Relaxed structures: ZnV2O6

In ZnV2O6, a fraction x of the V atoms was replaced by Ta. Every composition used one cell of 9 atoms with 2 of these sites, and the atoms and the lattice relaxed.

ZnV2O6 (C2), relaxed in HSE06 (our DFT code):
{"group": "C2", "cell": {"a": 10.033, "b": 3.625, "c": 6.756, "beta": 94.29}, "sites": [["O", "4c", 0.0928, 0.0046, 0.7826], ["O", "4c", 0.1414, 0.4969, 0.1434], ["O", "4c", 0.2436, 0.5004, 0.6038], ["V", "4c", 0.2364, 0.9997, 0.6828], ["Zn", "2a", 0, 0.2049, 0]]}

ZnTaVO6 (P1), relaxed in HSE06 (our DFT code):
9
Lattice="5.0722 -1.971 0.7452 5.0102 1.7813 0.7048 -1.666 -0.0498 6.6577" pbc="T T T"
O 6.37 -0.225 1.851
O 8.847 -0.114 2.833
O 2.022 -0.072 2.977
V 7.261 -0.186 3.199
Ta 1.185 -0.068 4.882
O 6.446 -0.163 5.027
O -0.564 -0.041 5.306
O 2.149 -0.078 6.394
Zn 3.341 -1.25 7.357

ZnTa2O6 (C2), relaxed in HSE06 (our DFT code):
{"group": "C2", "cell": {"a": 9.943, "b": 3.852, "c": 6.357, "beta": 112.18}, "sites": [["O", "4c", 0.0089, 0.0132, 0.7094], ["O", "4c", 0.172, 0.488, 0.098], ["O", "4c", 0.1935, 0.5038, 0.5671], ["Ta", "4c", 0.1757, 0.0042, 0.6375], ["Zn", "2a", 0, 0.1896, 0]]}

ZnTa2O6 (C2), relaxed in WC (SIESTA):
{"group": "C2", "cell": {"a": 9.887, "b": 3.826, "c": 6.314, "beta": 112.53}, "sites": [["O", "4c", 0.0065, 0.0071, 0.7089], ["O", "4c", 0.1689, 0.4975, 0.087], ["O", "4c", 0.1936, 0.5055, 0.5671], ["Ta", "4c", 0.1767, 0.0054, 0.6416], ["Zn", "2a", 0, 0.1771, 0]]}
